Crystal record: Li4Co3Ge (R32)

The starting structure is that of Li4Pt3Si (R32), with Pt replaced by Co, and Si replaced by Ge.

Method
VASP relaxed the atoms and the lattice in PBE, with PBE PAW potentials (Li_sv, Co, Ge_d), a 520 eV cutoff, Gaussian smearing of 0.1 eV and 5×5×5 k-points along the computed cell's own vectors. The spins are collinear and spin–orbit coupling is left out, so no moment has an orbital part. An atom's moment is the part within a sphere round it, so the atoms' moments needn't add up to the cell's. In a test, such moments on V to Ni lay typically 0.2 to 0.4 μB from measured ordered moments. In a test, a search of spin orders like the one below ended with antiparallel spins for three in four known antiferromagnets, and with parallel ones for seven in eight ferromagnets.

Computing times, on virtual CPUs of a shared Intel Xeon server
Method | k-points | Work | Runs | Total CPU time
PBE (VASP) | 5×5×5 | 1 cell of 16 atoms, relaxed | 5 | 60 min
A total includes any relaxation, mostly from another method's geometry, and further runs for band edges, spin states, other properties or references, whose cells and meshes can differ.

The PBE formation energy is against the pure elements, each relaxed by the same method, and has no fitted corrections. In a test on known compounds, such values lay typically 0.05 eV per atom from measured enthalpies, and over 0.18 in one case of ten.

Structure
The crystal is trigonal, R32 (No. 155, hexagonal axes), with a = 7.115 Å, c = 14.477 Å. These and the sites are of the conventional cell, and the computed one has 16 atoms.

Element | Site | Position | Spin moment in PBE (μB)
Li | 6c | 0, 0, 0.2892 | −0.01
Li | 18f | 0.0616, 0.4170, 0.0853 | −0.01
Co | 9e | 0, 0.6165, 1/2 | 1.00
Co | 9d | 0, 0.7559, 0 | 1.24
Ge | 6c | 0, 0, 0.1168 | −0.04

Results
Property | Method and value
Net spin moment of the 16-atom cell | PBE gives 5.94 μB
Formation energy | PBE gives 0.065 eV/atom
Volume | PBE gives 13.22 Å³ per atom

In PBE the state given has parallel spins, and no gap or one of under 0.1 eV. Its spins started with sizes of 2.5 μB on Co. The crystal was first relaxed from a start with parallel spins, and two other patterns of signs were then tried at that geometry. The first state is the one given. The nearest other had antiparallel spins that don't cancel, with a net moment of 0.16 μB for this cell, and lay 130 meV per atom of Co above it. An order that wasn't tried may lie lower. The relaxation kept the symmetry of the atoms and their starting spins. Any distortions of under 0.02 Å were then averaged out.

As the formation energy is positive, the crystal is unstable against its elements in this method.